Relaxed structures: NbAs

In NbAs, every Nb atom was replaced by Mo, Ta or W. Each began in the structure of NbAs, and the atoms and the lattice relaxed within its symmetry.

NbAs (I41md), relaxed in revTPSS (VASP):
{"group": "I4_1md", "cell": {"a": 3.452, "c": 11.594}, "sites": [["As", "4a", 0, 0, 0.8321], ["Nb", "4a", 0, 0, 0.2509]]}

WAs (I41md), relaxed in revTPSS (VASP):
{"group": "I4_1md", "cell": {"a": 3.354, "c": 11.411}, "sites": [["As", "4a", 0, 0, 0.8323], ["W", "4a", 0, 0, 0.2507]]}

WAs (I41md), relaxed in PBE (CP2K):
{"group": "I4_1md", "cell": {"a": 3.377, "c": 11.595}, "sites": [["As", "4a", 0, 0, 0.8326], ["W", "4a", 0, 0, 0.2504]]}

WAs (I41md), held on the lattice of NbAs, relaxed in PBE (CP2K):
{"group": "I4_1md", "cell": {"a": 3.487, "c": 11.808}, "sites": [["As", "4a", 0, 0, 0.8323], ["W", "4a", 0, 0, 0.2507]]}
